Relaxed structures: InGa6P7

Biaxial strain was applied to InGa6P7 in the (110) plane. Positive strain is tensile. Indices refer to the conventional cell of the ordered crystal (I-4m2). The atoms and the rest of the lattice relaxed, so that the only stress is the imposed one.

InGa6P7 (I-4m2), relaxed in HSE06 (VASP):
{"group": "I-4m2", "cell": {"a": 3.898, "c": 38.749}, "sites": [["Ga", "4e", 0, 0, 0.1453], ["Ga", "4e", 0, 0, 0.2849], ["Ga", "4e", 0, 0, 0.4246], ["In", "2a", 0, 0, 0], ["P", "2c", 0, 0.5, 0.25], ["P", "4f", 0, 0.5, 0.1104], ["P", "4f", 0, 0.5, 0.5408], ["P", "4f", 0, 0.5, 0.6802]]}

InGa6P7 (I-4m2), relaxed in PBEsol (VASP):
{"group": "I-4m2", "cell": {"a": 3.885, "c": 38.551}, "sites": [["Ga", "4e", 0, 0, 0.1454], ["Ga", "4e", 0, 0, 0.2849], ["Ga", "4e", 0, 0, 0.4244], ["In", "2a", 0, 0, 0], ["P", "2c", 0, 0.5, 0.25], ["P", "4f", 0, 0.5, 0.1105], ["P", "4f", 0, 0.5, 0.541], ["P", "4f", 0, 0.5, 0.6803]]}

InGa6P7 (I-4m2), -1% biaxial strain in the (110) plane, relaxed in HSE06 (VASP):
{"group": "F222", "cell": {"a": 5.459, "b": 5.563, "c": 38.372}, "sites": [["Ga", "8g", 0, 0, 0.1453], ["Ga", "8g", 0, 0, 0.2849], ["Ga", "8g", 0, 0, 0.4246], ["In", "4a", 0, 0, 0], ["P", "4d", 0.25, 0.25, 0.75], ["P", "8h", 0.25, 0.25, 0.0409], ["P", "8h", 0.25, 0.25, 0.1802], ["P", "8h", 0.25, 0.25, 0.6104]]}

InGa6P7 (I-4m2), -1% biaxial strain in the (110) plane, relaxed in PBEsol (VASP):
{"group": "F222", "cell": {"a": 5.439, "b": 5.545, "c": 38.165}, "sites": [["Ga", "8g", 0, 0, 0.1454], ["Ga", "8g", 0, 0, 0.2849], ["Ga", "8g", 0, 0, 0.4244], ["In", "4a", 0, 0, 0], ["P", "4d", 0.25, 0.25, 0.75], ["P", "8h", 0.25, 0.25, 0.0411], ["P", "8h", 0.25, 0.25, 0.1803], ["P", "8h", 0.25, 0.25, 0.6105]]}

InGa6P7 (I-4m2), -1% biaxial strain in the (110) plane, relaxed in r2SCAN (VASP):
{"group": "F222", "cell": {"a": 5.453, "b": 5.557, "c": 38.296}, "sites": [["Ga", "8g", 0, 0, 0.1455], ["Ga", "8g", 0, 0, 0.2848], ["Ga", "8g", 0, 0, 0.4243], ["In", "4a", 0, 0, 0], ["P", "4d", 0.25, 0.25, 0.75], ["P", "8h", 0.25, 0.25, 0.0411], ["P", "8h", 0.25, 0.25, 0.1803], ["P", "8h", 0.25, 0.25, 0.6106]]}

InGa6P7 (I-4m2), +1% biaxial strain in the (110) plane, relaxed in HSE06 (VASP):
{"group": "F222", "cell": {"a": 5.464, "b": 5.57, "c": 39.147}, "sites": [["Ga", "8g", 0, 0, 0.1453], ["Ga", "8g", 0, 0, 0.2849], ["Ga", "8g", 0, 0, 0.4246], ["In", "4a", 0, 0, 0], ["P", "4c", 0.25, 0.25, 0.25], ["P", "8h", 0.25, 0.25, 0.1104], ["P", "8h", 0.25, 0.25, 0.5408], ["P", "8h", 0.25, 0.25, 0.6802]]}

InGa6P7 (I-4m2), +1% biaxial strain in the (110) plane, relaxed in PBEsol (VASP):
{"group": "F222", "cell": {"a": 5.444, "b": 5.549, "c": 38.936}, "sites": [["Ga", "8g", 0, 0, 0.1454], ["Ga", "8g", 0, 0, 0.2849], ["Ga", "8g", 0, 0, 0.4245], ["In", "4a", 0, 0, 0], ["P", "4c", 0.25, 0.25, 0.25], ["P", "8h", 0.25, 0.25, 0.1105], ["P", "8h", 0.25, 0.25, 0.541], ["P", "8h", 0.25, 0.25, 0.6802]]}

InGa6P7 (I-4m2), +1% biaxial strain in the (110) plane, relaxed in r2SCAN (VASP):
{"group": "F222", "cell": {"a": 5.459, "b": 5.564, "c": 39.07}, "sites": [["Ga", "8g", 0, 0, 0.1454], ["Ga", "8g", 0, 0, 0.2848], ["Ga", "8g", 0, 0, 0.4245], ["In", "4a", 0, 0, 0], ["P", "4c", 0.25, 0.25, 0.25], ["P", "8h", 0.25, 0.25, 0.1105], ["P", "8h", 0.25, 0.25, 0.541], ["P", "8h", 0.25, 0.25, 0.6803]]}

InGa6P7 (I-4m2), +2% biaxial strain in the (110) plane, relaxed in HSE06 (VASP):
{"group": "F222", "cell": {"a": 5.415, "b": 5.625, "c": 39.535}, "sites": [["Ga", "8g", 0, 0, 0.1453], ["Ga", "8g", 0, 0, 0.2849], ["Ga", "8g", 0, 0, 0.4246], ["In", "4a", 0, 0, 0], ["P", "4c", 0.25, 0.25, 0.25], ["P", "8h", 0.25, 0.25, 0.1103], ["P", "8h", 0.25, 0.25, 0.5408], ["P", "8h", 0.25, 0.25, 0.6802]]}

InGa6P7 (I-4m2), +2% biaxial strain in the (110) plane, relaxed in PBEsol (VASP):
{"group": "F222", "cell": {"a": 5.392, "b": 5.604, "c": 39.321}, "sites": [["Ga", "8g", 0, 0, 0.1453], ["Ga", "8g", 0, 0, 0.2849], ["Ga", "8g", 0, 0, 0.4245], ["In", "4a", 0, 0, 0], ["P", "4c", 0.25, 0.25, 0.25], ["P", "8h", 0.25, 0.25, 0.1104], ["P", "8h", 0.25, 0.25, 0.541], ["P", "8h", 0.25, 0.25, 0.6802]]}

InGa6P7 (I-4m2), +2% biaxial strain in the (110) plane, relaxed in r2SCAN (VASP):
{"group": "F222", "cell": {"a": 5.409, "b": 5.619, "c": 39.457}, "sites": [["Ga", "8g", 0, 0, 0.1454], ["Ga", "8g", 0, 0, 0.2848], ["Ga", "8g", 0, 0, 0.4245], ["In", "4a", 0, 0, 0], ["P", "4c", 0.25, 0.25, 0.25], ["P", "8h", 0.25, 0.25, 0.1105], ["P", "8h", 0.25, 0.25, 0.541], ["P", "8h", 0.25, 0.25, 0.6803]]}

InGa6P7 (I-4m2), +2% biaxial strain in the (110) plane, other dimensions held, relaxed in HSE06 (VASP):
{"group": "F222", "cell": {"a": 5.515, "b": 5.625, "c": 39.535}, "sites": [["Ga", "8g", 0, 0, 0.1453], ["Ga", "8g", 0, 0, 0.2849], ["Ga", "8g", 0, 0, 0.4247], ["In", "4a", 0, 0, 0], ["P", "4c", 0.25, 0.25, 0.25], ["P", "8h", 0.25, 0.25, 0.1103], ["P", "8h", 0.25, 0.25, 0.5407], ["P", "8h", 0.25, 0.25, 0.6802]]}

InGa6P7 (I-4m2), +2% biaxial strain in the (110) plane, other dimensions held, relaxed in PBEsol (VASP):
{"group": "F222", "cell": {"a": 5.494, "b": 5.604, "c": 39.321}, "sites": [["Ga", "8g", 0, 0, 0.1453], ["Ga", "8g", 0, 0, 0.2849], ["Ga", "8g", 0, 0, 0.4245], ["In", "4a", 0, 0, 0], ["P", "4c", 0.25, 0.25, 0.25], ["P", "8h", 0.25, 0.25, 0.1104], ["P", "8h", 0.25, 0.25, 0.5409], ["P", "8h", 0.25, 0.25, 0.6802]]}

InGa6P7 (I-4m2), +2% biaxial strain in the (110) plane, other dimensions held, relaxed in r2SCAN (VASP):
{"group": "F222", "cell": {"a": 5.508, "b": 5.619, "c": 39.457}, "sites": [["Ga", "8g", 0, 0, 0.1453], ["Ga", "8g", 0, 0, 0.2849], ["Ga", "8g", 0, 0, 0.4245], ["In", "4a", 0, 0, 0], ["P", "4c", 0.25, 0.25, 0.25], ["P", "8h", 0.25, 0.25, 0.1104], ["P", "8h", 0.25, 0.25, 0.5409], ["P", "8h", 0.25, 0.25, 0.6802]]}
